Cubic HfNb3Co8Cu4 from first principles

HfNb3Co8Cu4 was modelled from TiCo2Al (Fm-3m) by replacing 75% of the Ti by Nb in an ordered pattern, then replacing Ti by Hf, then replacing Al by Cu.

How was it computed?
Structure relaxed by PBEsol in the program Quantum ESPRESSO. Also run on that structure: rMS-RPBEl (VASP). Relaxed separately: the machine-learned potential SevenNet-l3i5 and r2SCAN (GPAW).

Computing times, on virtual CPUs of a shared Intel Xeon server
Method | k-points | One run
PBEsol (Quantum ESPRESSO) | 6×6×6 | 3.7 min on 8 CPUs
rMS-RPBEl (VASP) | 6×6×6 | not given
r2SCAN (GPAW) | 6×6×6 | not given
SevenNet-l3i5 | n/a | 1.5 s on 1 CPU
PBEsol+DMFT (w2dynamics) | 6×6×6 | not given
One run is the wall time to compute the 16-atom cell from scratch, at fixed geometry with those k-points, plus any analysis of its bands, orbitals and charges, which differs between methods. DMFT's k-points and times are for primitive cells, which can have fewer atoms, and one run covers its bands and all the iterations of its loop.

The properties listed below are for a state with no moment on Co. rMS-RPBEl is a regularised meta-GGA “made simple”, meant for molecules on metals. The density of states is a broadened average over interpolated bands, and can be 20% or more from the value at the Fermi level itself.

What does the calculation predict?
Property | PBEsol | SevenNet-l3i5 | rMS-RPBEl | r2SCAN
Formation energy (eV/atom) | −0.089 | −0.136 | n/a | 0.021
Volume per atom (Å³) | 12.13 | 12.70 | n/a | 12.39
Bulk modulus (GPa) | n/a | 213 | n/a | n/a
Density of states within 0.4 eV of E_F (states/eV per atom) | 0.79 | n/a | 0.59 | 0.63

It has no band gap in PBEsol, and the states at the Fermi level are mainly Co d. Dynamical mean-field theory (PBEsol+DMFT in w2dynamics; U = 7.3 eV and J = 0.88 eV on Co d; U = 3 eV and J = 0.48 eV on Nb d) describes the paramagnet at 600 K. Such results depend on U and J. The paramagnet is a Fermi liquid. It has a mass enhancement of 1.4 and no large unscreened d moment.

What is known of its stability?
At 0 K, SevenNet-l3i5 finds no imaginary vibration at the zone centre.

Where are the atoms?
{"space_group": "Pm-3m (No. 221)", "abc_angstrom": [5.789, 5.789, 5.789], "angles": [90, 90, 90], "sites": [["Cu", "3c", 0, 0.5, 0.5], ["Cu", "1a", 0, 0, 0], ["Nb", "3d", 0, 0, 0.5], ["Hf", "1b", 0.5, 0.5, 0.5], ["Co", "8g", 0.2462, 0.2462, 0.2462]]}